Relaxed structures: In3GaTe2SeS

In In3GaTe2SeS, a fraction x of the In atoms was replaced by Al. Every composition used one cell of 8 atoms with 3 of these sites, and the atoms and the lattice relaxed.

AlIn2GaTe2SeS (Cm), relaxed in rVV10 (our DFT code):
{"group": "Cm", "cell": {"a": 17.836, "b": 4.047, "c": 7.08, "beta": 101.38}, "sites": [["Al", "2a", 0.0044, 0, 0.9824], ["Ga", "2a", 0.1514, 0, 0.0619], ["In", "2a", 0.0072, 0.5, 0.4914], ["In", "2a", 0.1662, 0.5, 0.5745], ["S", "2a", 0.4561, 0, 0.8171], ["Se", "2a", 0.2212, 0.5, 0.9507], ["Te", "2a", 0.2466, 0, 0.4192], ["Te", "2a", 0.42, 0.5, 0.2606]]}

AlIn2GaTe2SeS (Cm), relaxed in HSE06+D3(BJ) (our DFT code):
{"group": "Cm", "cell": {"a": 17.367, "b": 3.927, "c": 6.864, "beta": 101.06}, "sites": [["Al", "2a", 0.0055, 0, 0.9843], ["Ga", "2a", 0.1537, 0, 0.0625], ["In", "2a", 0.0058, 0.5, 0.4931], ["In", "2a", 0.1647, 0.5, 0.571], ["S", "2a", 0.4541, 0, 0.8172], ["Se", "2a", 0.2223, 0.5, 0.9473], ["Te", "2a", 0.2476, 0, 0.4198], ["Te", "2a", 0.4192, 0.5, 0.2625]]}

AlIn2GaTe2SeS (Cm), relaxed in LDA (CP2K):
{"group": "Cm", "cell": {"a": 17.674, "b": 3.938, "c": 6.848, "beta": 101.22}, "sites": [["Al", "2a", 0.4929, 0.5, 0.0157], ["Ga", "2a", 0.3484, 0.5, 0.937], ["In", "2a", 0.3363, 0, 0.4283], ["In", "2a", 0.4921, 0, 0.5089], ["S", "2a", 0.043, 0.5, 0.1842], ["Se", "2a", 0.2805, 0, 0.0495], ["Te", "2a", 0.0789, 0, 0.7386], ["Te", "2a", 0.2548, 0.5, 0.5801]]}

Al2InGaTe2SeS (Cm), relaxed in rVV10 (our DFT code):
{"group": "Cm", "cell": {"a": 17.498, "b": 3.985, "c": 6.933, "beta": 100.53}, "sites": [["Al", "2a", 0.1726, 0.5, 0.5837], ["Al", "2a", 0.4988, 0.5, 0.9794], ["Ga", "2a", 0.1479, 0, 0.0507], ["In", "2a", 0.0178, 0.5, 0.4965], ["S", "2a", 0.4517, 0, 0.8117], ["Se", "2a", 0.2226, 0.5, 0.9346], ["Te", "2a", 0.2401, 0, 0.4247], ["Te", "2a", 0.4216, 0.5, 0.2764]]}

Al2InGaTe2SeS (Cm), relaxed in HSE06+D3(BJ) (our DFT code):
{"group": "Cm", "cell": {"a": 17.015, "b": 3.871, "c": 6.73, "beta": 100.09}, "sites": [["Al", "2a", 0.0002, 0, 0.9805], ["Al", "2a", 0.1712, 0.5, 0.5806], ["Ga", "2a", 0.1507, 0, 0.0498], ["In", "2a", 0.0156, 0.5, 0.5002], ["S", "2a", 0.4488, 0, 0.8131], ["Se", "2a", 0.2247, 0.5, 0.9328], ["Te", "2a", 0.241, 0, 0.4219], ["Te", "2a", 0.4209, 0.5, 0.2789]]}

Al2InGaTe2SeS (Cm), relaxed in LDA (CP2K):
{"group": "Cm", "cell": {"a": 17.349, "b": 3.88, "c": 6.71, "beta": 100.49}, "sites": [["Al", "2a", 0.002, 0, 0.9809], ["Al", "2a", 0.1698, 0.5, 0.5806], ["Ga", "2a", 0.1486, 0, 0.0523], ["In", "2a", 0.0173, 0.5, 0.4964], ["S", "2a", 0.4525, 0, 0.8104], ["Se", "2a", 0.2211, 0.5, 0.9361], ["Te", "2a", 0.2394, 0, 0.4248], ["Te", "2a", 0.4224, 0.5, 0.2762]]}

Al3GaTe2SeS (Cm), relaxed in rVV10 (our DFT code):
{"group": "Cm", "cell": {"a": 17.146, "b": 3.944, "c": 6.801, "beta": 99.72}, "sites": [["Al", "2a", 0.0044, 0, 0.9787], ["Al", "2a", 0.0093, 0.5, 0.5134], ["Al", "2a", 0.1608, 0.5, 0.5738], ["Ga", "2a", 0.1542, 0, 0.0447], ["S", "2a", 0.4508, 0, 0.8057], ["Se", "2a", 0.2275, 0.5, 0.9221], ["Te", "2a", 0.2367, 0, 0.4231], ["Te", "2a", 0.4293, 0.5, 0.2964]]}

Al3GaTe2SeS (Cm), relaxed in HSE06+D3(BJ) (our DFT code):
{"group": "Cm", "cell": {"a": 16.633, "b": 3.83, "c": 6.621, "beta": 99.14}, "sites": [["Al", "2a", 0.3388, 0, 0.4256], ["Al", "2a", 0.4924, 0, 0.4817], ["Al", "2a", 0.4956, 0.5, 0.0219], ["Ga", "2a", 0.3437, 0.5, 0.96], ["S", "2a", 0.0537, 0.5, 0.1906], ["Se", "2a", 0.2689, 0, 0.0796], ["Te", "2a", 0.0711, 0, 0.701], ["Te", "2a", 0.2627, 0.5, 0.5819]]}

Al3GaTe2SeS (Cm), relaxed in LDA (CP2K):
{"group": "Cm", "cell": {"a": 16.998, "b": 3.838, "c": 6.604, "beta": 99.6}, "sites": [["Al", "2a", 0.3399, 0, 0.4267], ["Al", "2a", 0.4904, 0, 0.4869], ["Al", "2a", 0.4937, 0.5, 0.0207], ["Ga", "2a", 0.346, 0.5, 0.956], ["S", "2a", 0.0495, 0.5, 0.194], ["Se", "2a", 0.2734, 0, 0.0761], ["Te", "2a", 0.0704, 0, 0.704], ["Te", "2a", 0.2637, 0.5, 0.5781]]}
